Monoclinic HfTaMoC3 from first principles

This crystal was built from HfTaMoC3 (Imm2; itself made from TaC by substitution) by rearranging the Hf and Ta atoms into a pattern of space group C2/c.

Method
Structure relaxed by PBE in the program VASP. Relaxed separately: the machine-learned potential PET-MAD-S 1.6.

Computing times, on virtual CPUs of a shared server
Method | k-points | One run
PBE (VASP) | 6×6×6 | 3.7 min on 2 CPUs
r2SCAN (VASP) | 6×6×6 | 3.3 min on 6 CPUs
PET-MAD-S 1.6 | n/a | under 1 s on 1 CPU
One run is the wall time to compute the 12-atom cell from scratch, at fixed geometry with those k-points, plus any analysis of its bands, orbitals and charges, which differs between methods.

A machine-learned potential finds that this structure, once disturbed, distorts and gains at least 7 meV per atom. The density of states is a broadened average over interpolated bands, and can be 20% or more from the value at the Fermi level itself. The formation energy's elemental references include diamond-cubic C. The k-mesh alone can make changes of about 3% in the density of states, so its trend here is hardly resolved.

Structure
The crystal is monoclinic, C2/c (No. 15), with a = 5.510 Å, b = 9.522 Å, c = 5.499 Å, β = 109.5°. Its sites are C 8f (0.242, 0.083, 0.497), 4c (1/4, 1/4, 0); Mo 4e (0, 0.248, 1/4); Hf 4e (0, 0.582, 1/4); Ta 4e (0, 0.086, 3/4).

Stability
At 0 K, PET-MAD-S 1.6 finds it unstable, with imaginary vibration at the zone centre (down to 162i cm⁻¹). In PBE another ordering, of space group C2/m, lies 6 meV/atom lower.

Properties
Method | Formation energy (eV/atom) | Volume per atom (Å³) | Density of states within 0.4 eV of E_F (states/eV per atom)
PBE | −0.537 | 11.33 | 0.40
PET-MAD-S 1.6 | −0.615 | 11.16 | n/a

It has no band gap in PBE.